Relaxed structures: BP

Films of BP with (110) faces were cut to different thicknesses. Each has the bulk's composition, and bare surfaces. The in-plane lattice was held at the bulk's, and all atoms relaxed.

The (110) surface of BP (F-43m), 4.8 Å film, relaxed in PBE (VASP):
6
Lattice="3.2147 0 0 0 4.5463 0 0 0 16.2154" pbc="T T F"
P 0 1.174 6.337
B 1.607 2.098 6.84
B 0 0.131 8.108
P 1.607 3.555 8.108
B 1.607 2.098 9.375
P 0 1.174 9.879
